Relaxed structures: CaGaAl2

Films of CaGaAl2 with (001) faces were cut to different thicknesses. Each has the bulk's composition, and bare surfaces. Indices refer to the conventional cell of the ordered crystal (Pnma). The in-plane lattice was held at the bulk's, and all atoms relaxed.

CaGaAl2 (Pnma), relaxed in PBEsol (VASP):
{"group": "Pnma", "cell": {"a": 7.362, "b": 4.106, "c": 11.288}, "sites": [["Al", "4c", 0.0261, 0.25, 0.3397], ["Al", "4c", 0.159, 0.25, 0.5568], ["Ca", "4c", 0.1369, 0.25, 0.8624], ["Ga", "4c", 0.1776, 0.25, 0.1415]]}

The (001) surface of CaGaAl2 (Pnma), 5.6 Å film, relaxed in r2SCAN (VASP):
8
Lattice="7.4438 0 0 0 4.1349 0 0 0 17.361" pbc="T T F"
Al 2.512 3.101 6.691
Ca 6.43 3.101 7.387
Al 3.932 1.034 7.452
Ga 1.325 1.034 7.558
Ga 5.047 1.034 9.803
Al 0.21 1.034 9.909
Ca 2.709 3.101 9.974
Al 6.234 3.101 10.67

The (001) surface of CaGaAl2 (Pnma), 5.6 Å film, relaxed in PBEsol (VASP):
8
Lattice="7.3624 0 0 0 4.1055 0 0 0 17.361" pbc="T T F"
Al 2.481 3.079 6.665
Ca 6.362 3.079 7.423
Al 3.907 1.026 7.453
Ga 1.296 1.026 7.557
Ga 4.977 1.026 9.804
Al 0.226 1.026 9.908
Ca 2.68 3.079 9.938
Al 6.162 3.079 10.696

The (001) surface of CaGaAl2 (Pnma), 11.3 Å film, relaxed in r2SCAN (VASP):
16
Lattice="7.4438 0 0 0 4.1349 0 0 0 23.0051" pbc="T T F"
Al 2.595 3.101 6.769
Ga 1.336 1.034 7.434
Al 3.977 1.034 7.491
Ca 6.468 3.101 7.487
Al 0.211 1.034 9.741
Ga 5.077 1.034 9.781
Ca 2.754 3.101 10.072
Al 6.251 3.101 10.807
Al 1.193 1.034 12.198
Ca 4.69 1.034 12.933
Ga 2.367 3.101 13.224
Al 7.233 3.101 13.264
Ca 0.976 1.034 15.518
Al 3.466 3.101 15.515
Ga 6.108 3.101 15.571
Al 4.848 1.034 16.236

The (001) surface of CaGaAl2 (Pnma), 11.3 Å film, relaxed in PBEsol (VASP):
16
Lattice="7.3624 0 0 0 4.1055 0 0 0 23.0051" pbc="T T F"
Al 2.544 3.079 6.762
Ga 1.263 1.026 7.398
Al 3.92 1.026 7.518
Ca 6.358 3.079 7.528
Al 0.2 1.026 9.722
Ga 4.978 1.026 9.816
Ca 2.695 3.079 10.062
Al 6.174 3.079 10.832
Al 1.188 1.026 12.173
Ca 4.668 1.026 12.943
Ga 2.384 3.079 13.189
Al 7.162 3.079 13.283
Ca 1.005 1.026 15.478
Al 3.443 3.079 15.487
Ga 6.099 3.079 15.607
Al 4.818 1.026 16.244

The (001) surface of CaGaAl2 (Pnma), 16.9 Å film, relaxed in r2SCAN (VASP):
24
Lattice="7.4438 0 0 0 4.1349 0 0 0 28.6491" pbc="T T F"
Al 2.574 3.101 6.764
Ga 1.317 1.034 7.411
Al 3.958 1.034 7.504
Ca 6.45 3.101 7.491
Al 0.203 1.034 9.724
Ga 5.074 1.034 9.788
Ca 2.743 3.101 10.07
Al 6.23 3.101 10.81
Al 1.175 1.034 12.188
Ca 4.69 1.034 13.031
Ga 2.342 3.101 13.168
Al 7.219 3.101 13.26
Al 3.497 3.101 15.389
Ga 6.063 3.101 15.482
Ca 0.969 1.034 15.618
Al 4.897 1.034 16.461
Al 2.508 3.101 17.84
Ca 6.465 3.101 18.579
Ga 1.352 1.034 18.861
Al 3.925 1.034 18.925
Al 0.236 1.034 21.146
Ga 5.039 1.034 21.238
Ca 2.728 3.101 21.158
Al 6.296 3.101 21.886

The (001) surface of CaGaAl2 (Pnma), 16.9 Å film, relaxed in PBEsol (VASP):
24
Lattice="7.3624 0 0 0 4.1055 0 0 0 28.6491" pbc="T T F"
Al 2.532 3.079 6.773
Ga 1.243 1.026 7.371
Al 3.91 1.026 7.539
Ca 6.345 3.079 7.534
Al 0.204 1.026 9.707
Ga 4.985 1.026 9.833
Ca 2.695 3.079 10.062
Al 6.167 3.079 10.845
Al 1.178 1.026 12.165
Ca 4.687 1.026 13.047
Ga 2.378 3.079 13.13
Al 7.169 3.079 13.286
Al 3.488 3.079 15.363
Ga 6.059 3.079 15.519
Ca 1.006 1.026 15.602
Al 4.859 1.026 16.484
Al 2.486 3.079 17.804
Ca 6.376 3.079 18.587
Ga 1.304 1.026 18.816
Al 3.885 1.026 18.942
Al 0.228 1.026 21.11
Ca 2.663 3.079 21.115
Ga 4.924 1.026 21.278
Al 6.214 3.079 21.876
